Co3RuNi4Si4 (Pm)

This crystal was built from CoNiSi (Pnma) by replacing 25% of the Co by Ru in an ordered pattern.

We optimised the atoms and lattice with plane-wave r2SCAN, keeping the symmetry. For comparison we relaxed it with PBEsol.

Computing times, on virtual CPUs of a shared AMD EPYC server
Method | k-points | One run
r2SCAN | 6×8×4 | 3.4 min on 2 CPUs
PBEsol | 6×8×4 | 2.2 min on 2 CPUs
r2SCAN (second run) | 6×8×4 | 2.9 min on 2 CPUs
One run is the wall time to compute the 12-atom cell from scratch, at fixed geometry with those k-points, plus any analysis of its bands, orbitals and charges, which differs between methods.

r2SCAN tends to overstate a metal's moments. Bulk Co3RuNi4Si4 was computed with parallel spins. At its relaxed geometry under PBEsol, one antiparallel start ends within 15 meV per magnetic atom, so the true order is left open. That test may not hold for r2SCAN, which finds much larger moments.

Formation energy (eV/atom): r2SCAN gives −0.442, PBEsol gives −0.553
Spin moment per atom (μB): r2SCAN gives 0.33, PBEsol gives 0.09
Volume per atom (Å³): r2SCAN gives 11.05, PBEsol gives 10.85
Bulk modulus (GPa): r2SCAN gives 208, PBEsol gives 228

It has no band gap in r2SCAN, and the states at the Fermi level are mainly Co d and Ni d.

At 0 K, PBEsol finds no imaginary vibration at the zone centre. Its r2SCAN energy of mixing from CoNiSi and RuNiSi in the Pnma structure is −14 meV/atom.

data_Co3RuNi4Si4
_symmetry_space_group_name_H-M 'Pm'
_symmetry_Int_Tables_number 6
_cell_length_a 5.117
_cell_length_b 3.694
_cell_length_c 7.017
_cell_angle_alpha 90
_cell_angle_beta 90.46
_cell_angle_gamma 90
loop_
_atom_site_label
_atom_site_fract_x
_atom_site_fract_y
_atom_site_fract_z
Si1 0.7253 0.5 0.6182
Si2 0.2715 0 0.3845
Si3 0.7822 0 0.1122
Si4 0.2192 0.5 0.8856
Ru1 0.538 0.5 0.2971
Co1 0.4607 0 0.7058
Co2 0.9598 0 0.7936
Co3 0.0389 0.5 0.204
Ni1 0.6688 0.5 0.936
Ni2 0.329 0 0.0568
Ni3 0.8437 0 0.4418
Ni4 0.1632 0.5 0.5646